Relaxed structures: Sc6As3Sb2Bi

In Sc6As3Sb2Bi, a fraction x of the As atoms was replaced by P. Every composition used one cell of 12 atoms with 3 of these sites, and the atoms and the lattice relaxed.

Sc6As2PSb2Bi (C2/m), relaxed in PBEsol (VASP):
{"group": "C2/m", "cell": {"a": 17.417, "b": 3.911, "c": 8.028, "beta": 105.25}, "sites": [["As", "4i", 0.1656, 0.5, 0.832], ["Bi", "2a", 0, 0, 0], ["P", "2c", 0, 0, 0.5], ["Sb", "4i", 0.1676, 0.5, 0.3336], ["Sc", "4i", 0.0041, 0.5, 0.7249], ["Sc", "4i", 0.1591, 0, 0.5935], ["Sc", "4i", 0.1737, 0, 0.0719]]}

Sc6AsP2Sb2Bi (C2/m), relaxed in PBEsol (VASP):
{"group": "C2/m", "cell": {"a": 17.363, "b": 3.885, "c": 8.005, "beta": 105.78}, "sites": [["As", "2c", 0, 0, 0.5], ["Bi", "2a", 0, 0, 0], ["P", "4i", 0.1673, 0.5, 0.8327], ["Sb", "4i", 0.1645, 0.5, 0.3303], ["Sc", "4i", 0.009, 0.5, 0.7339], ["Sc", "4i", 0.1638, 0, 0.6018], ["Sc", "4i", 0.1758, 0, 0.0656]]}

Sc6P3Sb2Bi (C2/m), relaxed in PBEsol (VASP):
{"group": "C2/m", "cell": {"a": 17.328, "b": 3.845, "c": 8.003, "beta": 106.5}, "sites": [["Bi", "2a", 0, 0, 0], ["P", "2c", 0, 0, 0.5], ["P", "4i", 0.1665, 0.5, 0.8319], ["Sb", "4i", 0.1658, 0.5, 0.3312], ["Sc", "4i", 0.0079, 0.5, 0.7259], ["Sc", "4i", 0.1604, 0, 0.6002], ["Sc", "4i", 0.1759, 0, 0.0651]]}
